Hexagonal CeCu3B2 from first principles

CeCu3B2 was modelled from CeCo3B2 (P6/mmm) by replacing Co by Cu.

VASP relaxed the cell in PBEsol, with PBE PAW potentials (B, Cu, Ce), a 520 eV cutoff, Gaussian smearing of 0.1 eV. A copy was also relaxed with the machine-learned potential PET-OMat-S and r2SCAN (GPAW).

Computing times, on virtual CPUs of a shared Intel Xeon server
Method | k-points | One run
PBEsol (VASP) | 8×8×12 | not given
r2SCAN (GPAW) | 8×8×12 | 1.7 min on 8 CPUs
PET-OMat-S | n/a | under 1 s on 1 CPU
One run is the wall time to compute the 6-atom cell from scratch, at fixed geometry with those k-points, plus any analysis of its bands, orbitals and charges, which differs between methods.

The density of states is a broadened average over interpolated bands, and can be 20% or more from the value at the Fermi level itself.

The crystal is hexagonal, P6/mmm (No. 191), with a = 5.381 Å, c = 2.846 Å. Its sites are B 2c (1/3, 2/3, 0); Cu 3g (0, 1/2, 1/2); Ce 1a (0, 0, 0).

Method | Formation energy (eV/atom) | Volume per atom (Å³) | Bulk modulus (GPa) | Density of states at E_F (states/eV per atom)
PBEsol | 0.075 | 11.90 | n/a | 1.03
PET-OMat-S | 0.120 | 12.37 | 143 | n/a
r2SCAN | 0.093 | 12.17 | n/a | 0.97

It has no band gap in PBEsol, and the states at the Fermi level are mainly Ce f. The hybrid HSEsol in the program VASP has no result, as it failed a test of convergence. The hybrid HSE06 in the program VASP has no result, as it failed a test of convergence.

At 0 K, PET-OMat-S finds it unstable, with imaginary vibration in a supercell of 48 atoms (down to 59i cm⁻¹). In PBEsol it is unstable against its elements.